Relaxed structures: InGaAlN3

Films of InGaAlN3 were cut with (001) or (100) faces. Each has the bulk's composition, and bare surfaces. Indices refer to the conventional cell of the ordered crystal (P21). The in-plane lattice was held at the bulk's, and all atoms relaxed.

InGaAlN3 (P21), relaxed in r2SCAN (VASP):
{"group": "P2_1", "cell": {"a": 5.67, "b": 5.273, "c": 5.675, "beta": 119.87}, "sites": [["Al", "2a", 0.0063, 0.5076, 0.3424], ["Ga", "2a", 0.3326, 0.0079, 0.3421], ["In", "2a", 0.3219, 0.5121, 0.9967], ["N", "2a", 0.0282, 0.1488, 0.3704], ["N", "2a", 0.2991, 0.0991, 0.9923], ["N", "2a", 0.3254, 0.6364, 0.3606]]}

InGaAlN3 (P21), relaxed in LDA (CP2K):
{"group": "P2_1", "cell": {"a": 5.623, "b": 5.25, "c": 5.627, "beta": 119.87}, "sites": [["Al", "2a", 0.0062, 0.5075, 0.3422], ["Ga", "2a", 0.3326, 0.0075, 0.3421], ["In", "2a", 0.3219, 0.5108, 0.9962], ["N", "2a", 0.0278, 0.1493, 0.3701], ["N", "2a", 0.2996, 0.1001, 0.9925], ["N", "2a", 0.3254, 0.6368, 0.3599]]}

The (001) surface of InGaAlN3 (P21), 9.8 Å film, relaxed in r2SCAN (VASP):
24
Lattice="5.6695 0 0 0 5.2731 0 0 0 21.5434" pbc="T T F"
N 1.931 4.45 6.534
N 3.677 1.876 6.552
Ga 3.516 0.074 6.836
Al 2.116 2.706 6.849
N 1.104 2.083 8.27
In 4.693 2.562 8.286
In 0.951 5.196 8.263
N 4.541 4.722 8.353
Ga 1.919 2.578 10.011
Al 3.748 5.217 10.013
N 3.724 1.837 10.124
N 1.988 4.539 10.082
N 4.753 4.473 11.42
N 0.82 1.902 11.462
Al 4.729 2.58 11.53
Ga 0.889 5.215 11.533
N 3.936 2.086 13.19
In 1.857 2.56 13.281
N 1.704 4.72 13.274
In 3.785 5.198 13.258
Al 0.692 0.069 14.694
Ga 4.961 2.711 14.708
N 0.877 1.813 15.009
N 4.8 4.513 14.991

The (001) surface of InGaAlN3 (P21), 9.8 Å film, relaxed in LDA (CP2K):
24
Lattice="5.6234 0 0 0 5.2497 0 0 0 21.5434" pbc="T T F"
N 3.646 1.866 6.592
N 1.913 4.425 6.572
Ga 3.489 0.073 6.869
Al 2.097 2.694 6.884
N 1.092 2.069 8.293
In 4.653 2.557 8.31
In 0.945 5.179 8.285
N 4.507 4.697 8.373
Ga 1.904 2.571 10.017
Al 3.718 5.195 10.02
N 3.694 1.827 10.128
N 1.971 4.517 10.086
N 4.715 4.452 11.416
N 0.814 1.892 11.457
Al 4.69 2.571 11.524
Ga 0.882 5.196 11.526
N 3.901 2.072 13.17
In 3.756 5.182 13.233
In 1.84 2.554 13.258
N 1.693 4.694 13.25
Al 0.688 0.069 14.66
Ga 4.92 2.698 14.675
N 0.872 1.8 14.971
N 4.762 4.491 14.951

The (100) surface of InGaAlN3 (P21), 9.8 Å film, relaxed in r2SCAN (VASP):
24
Lattice="5.6835 0 0 0 5.2731 0 0 0 21.2455" pbc="T T F"
N 3.965 4.456 6.5
N 1.993 2.083 6.626
In 2.061 0.012 6.652
Al 3.677 2.713 6.776
N 4.795 1.893 7.99
Ga 4.772 5.209 8.073
Ga 0.924 2.579 8.152
N 0.896 4.538 8.314
N 3.669 4.739 9.664
N 1.693 1.842 9.842
In 3.737 2.555 9.796
Al 1.846 5.221 9.822
Al 0.981 2.584 11.423
N 1.134 4.478 11.403
In 4.773 5.191 11.45
N 4.842 2.102 11.581
N 1.93 1.902 12.931
Ga 1.903 5.216 13.094
Ga 3.738 2.572 13.173
N 3.715 4.53 13.256
Al 4.833 0.076 14.469
In 0.765 2.649 14.593
N 0.834 4.72 14.619
N 4.545 1.82 14.745

The (100) surface of InGaAlN3 (P21), 9.8 Å film, relaxed in LDA (CP2K):
24
Lattice="5.6365 0 0 0 5.2497 0 0 0 21.2455" pbc="T T F"
N 3.929 4.431 6.544
In 2.043 0.015 6.688
N 1.974 2.07 6.662
Al 3.643 2.7 6.81
N 4.755 1.883 8.016
Ga 4.73 5.19 8.1
Ga 0.916 2.571 8.177
N 0.887 4.516 8.334
N 3.639 4.713 9.677
N 1.682 1.832 9.849
In 3.705 2.552 9.801
Al 1.832 5.2 9.831
Al 0.972 2.575 11.415
N 1.121 4.457 11.396
In 4.735 5.177 11.445
N 4.8 2.088 11.568
N 1.916 1.891 12.911
Ga 3.71 2.565 13.145
Ga 1.888 5.196 13.069
N 3.685 4.508 13.23
Al 4.797 0.075 14.435
In 0.761 2.639 14.558
N 0.83 4.694 14.583
N 4.511 1.806 14.702
